Relaxed structures: SbInF6

Biaxial strain was applied to SbInF6 in the (0001) plane. Positive strain is tensile. Indices refer to the conventional cell of the ordered crystal (R-3). The atoms and the rest of the lattice relaxed, so that the only stress is the imposed one.

SbInF6 (R-3), relaxed in PBEsol (VASP):
{"group": "R-3", "cell": {"a": 5.661, "c": 14.881}, "sites": [["F", "18f", 0.008, 0.6097, 0.2483], ["In", "3b", 0, 0, 0.5], ["Sb", "3a", 0, 0, 0]]}

SbInF6 (R-3), relaxed in HSE06 (VASP) (doubtful: it relaxed to a cell whose proportions differ from the given one's by over 8%):
{"group": "R-3", "cell": {"a": 5.946, "c": 14.791}, "sites": [["F", "18f", 0.008, 0.451, 0.2481], ["In", "3b", 0, 0, 0.5], ["Sb", "3a", 0, 0, 0]]}

SbInF6 (R-3), -0.75% biaxial strain in the (0001) plane, relaxed in r2SCAN (VASP):
{"group": "R-3", "cell": {"a": 5.35, "c": 15.32}, "sites": [["F", "18f", 0.0086, 0.6448, 0.2477], ["In", "3b", 0, 0, 0.5], ["Sb", "3a", 0, 0, 0]]}

SbInF6 (R-3), -0.75% biaxial strain in the (0001) plane, relaxed in PBEsol (VASP):
{"group": "R-3", "cell": {"a": 5.612, "c": 14.945}, "sites": [["F", "18f", 0.008, 0.6156, 0.2482], ["In", "3b", 0, 0, 0.5], ["Sb", "3a", 0, 0, 0]]}

SbInF6 (R-3), -0.75% biaxial strain in the (0001) plane, relaxed in HSE06 (VASP) (doubtful: it relaxed to a cell whose proportions differ from the given one's by over 8%):
{"group": "R-3", "cell": {"a": 5.869, "c": 14.886}, "sites": [["F", "18f", 0.008, 0.5716, 0.248], ["In", "3b", 0, 0, 0.5], ["Sb", "3a", 0, 0, 0]]}

SbInF6 (R-3), -1.5% biaxial strain in the (0001) plane, relaxed in r2SCAN (VASP):
{"group": "R-3", "cell": {"a": 5.309, "c": 15.402}, "sites": [["F", "18f", 0.0085, 0.3604, 0.2476], ["In", "3b", 0, 0, 0.5], ["Sb", "3a", 0, 0, 0]]}

SbInF6 (R-3), -1.5% biaxial strain in the (0001) plane, relaxed in PBEsol (VASP):
{"group": "R-3", "cell": {"a": 5.57, "c": 15.011}, "sites": [["F", "18f", 0.0081, 0.6203, 0.2482], ["In", "3b", 0, 0, 0.5], ["Sb", "3a", 0, 0, 0]]}

SbInF6 (R-3), -1.5% biaxial strain in the (0001) plane, relaxed in HSE06 (VASP) (doubtful: it relaxed to a cell whose proportions differ from the given one's by over 8%):
{"group": "R-3", "cell": {"a": 5.825, "c": 14.967}, "sites": [["F", "18f", 0.0079, 0.5774, 0.2479], ["In", "3b", 0, 0, 0.5], ["Sb", "3a", 0, 0, 0]]}

SbInF6 (R-3), -2.25% biaxial strain in the (0001) plane, relaxed in r2SCAN (VASP):
{"group": "R-3", "cell": {"a": 5.269, "c": 15.49}, "sites": [["F", "18f", 0.0084, 0.6512, 0.2475], ["In", "3b", 0, 0, 0.5], ["Sb", "3a", 0, 0, 0]]}

SbInF6 (R-3), -2.25% biaxial strain in the (0001) plane, relaxed in PBEsol (VASP):
{"group": "R-3", "cell": {"a": 5.527, "c": 15.079}, "sites": [["F", "18f", 0.0081, 0.6247, 0.2481], ["In", "3b", 0, 0, 0.5], ["Sb", "3a", 0, 0, 0]]}

SbInF6 (R-3), -2.25% biaxial strain in the (0001) plane, relaxed in HSE06 (VASP) (doubtful: it relaxed to a cell whose proportions differ from the given one's by over 8%):
{"group": "R-3", "cell": {"a": 5.78, "c": 14.992}, "sites": [["F", "18f", 0.008, 0.5856, 0.2479], ["In", "3b", 0, 0, 0.5], ["Sb", "3a", 0, 0, 0]]}

SbInF6 (R-3), -2.25% biaxial strain in the (0001) plane, other dimensions held, relaxed in r2SCAN (VASP):
{"group": "R-3", "cell": {"a": 5.269, "c": 15.237}, "sites": [["F", "18f", 0.0094, 0.6566, 0.2478], ["In", "3b", 0, 0, 0.5], ["Sb", "3a", 0, 0, 0]]}

SbInF6 (R-3), -2.25% biaxial strain in the (0001) plane, other dimensions held, relaxed in PBEsol (VASP):
{"group": "R-3", "cell": {"a": 5.527, "c": 14.885}, "sites": [["F", "18f", 0.0087, 0.6295, 0.2483], ["In", "3b", 0, 0, 0.5], ["Sb", "3a", 0, 0, 0]]}

SbInF6 (R-3), -2.25% biaxial strain in the (0001) plane, other dimensions held, relaxed in HSE06 (VASP) (doubtful: it relaxed to a cell whose proportions differ from the given one's by over 8%):
{"group": "R-3", "cell": {"a": 5.78, "c": 14.797}, "sites": [["F", "18f", 0.0087, 0.5918, 0.2481], ["In", "3b", 0, 0, 0.5], ["Sb", "3a", 0, 0, 0]]}
